Crystal record: Na2LiSb (P63/mmc)

The starting structure is a calculated one, made by putting other elements into a structure from the Materials Project or the Crystallography Open Database and relaxing it with the learned potential PET-OMat.

PBEsol: plane-wave DFT (VASP), gave the structure
HSE06: hybrid DFT (VASP), relaxed for itself
PET-MAD-S 1.6+D3(BJ): machine-learned potential, relaxed for itself
r2SCAN: meta-GGA DFT (VASP), relaxed for itself

Computing times, on virtual CPUs of a shared Intel Xeon server
Method | k-points | One run
PBEsol (VASP) | 6×6×3 | 44 s on 1 CPU
r2SCAN (VASP) | 6×6×3 | 85 s on 1 CPU
HSEsol (VASP) | 4×4×2 | 2.1 min on 6 CPUs
HSE06 (VASP) | 4×4×2 | 3.1 min on 8 CPUs
PET-MAD-S 1.6+D3(BJ) | n/a | under 1 s on 1 CPU
One run is the wall time to compute the 8-atom cell from scratch, at fixed geometry with those k-points, plus any analysis of its bands, orbitals and charges, which differs between methods. Semilocal runs correct the energies, forces and stresses of HSE06 (VASP) for a coarse k-mesh, and a single run's time leaves them out.

Spin-orbit coupling is left out of the properties listed below, though the crystal holds Sb. The HSE06 k-mesh is coarse, which can put its gap about 0.1 eV off.

The crystal is hexagonal (P63/mmc). Its primitive cell in POSCAR format:
Na2LiSb
1.0
4.9517 0 0
-2.4759 4.2883 0
0 0 9.5909
Li Na Sb
2 4 2
Direct
0 0 0.25
0 0 0.75
0.3333 0.6667 0.5859
0.6667 0.3333 0.4141
0.6667 0.3333 0.0859
0.3333 0.6667 0.9141
0.3333 0.6667 0.25
0.6667 0.3333 0.75

Property | PBEsol | HSE06 | PET-MAD-S 1.6+D3(BJ) | r2SCAN
Band gap (eV) | 0.70 | 1.29 | n/a | 1.30
Formation energy (eV/atom) | −0.499 | −0.588 | −0.660 | −0.646
Volume per atom (Å³) | 25.46 | 25.74 | 24.81 | 25.72
Bulk modulus (GPa) | 23 | n/a | 24 | n/a
Harmonic-mean electron mass (m_e) | 0.110 | n/a | n/a | 0.160
Harmonic-mean hole mass (m_e) | 0.32 | n/a | n/a | 0.47
Shear modulus (GPa) | 18 | n/a | 20 | n/a
Debye temperature from elasticity (K) | 278 | n/a | 294 | n/a

In PBEsol the gap is direct; the valence edge is mainly Sb p; the conduction edge is mainly Sb s and Na s.

At 0 K, PBEsol finds no imaginary vibration at the zone centre.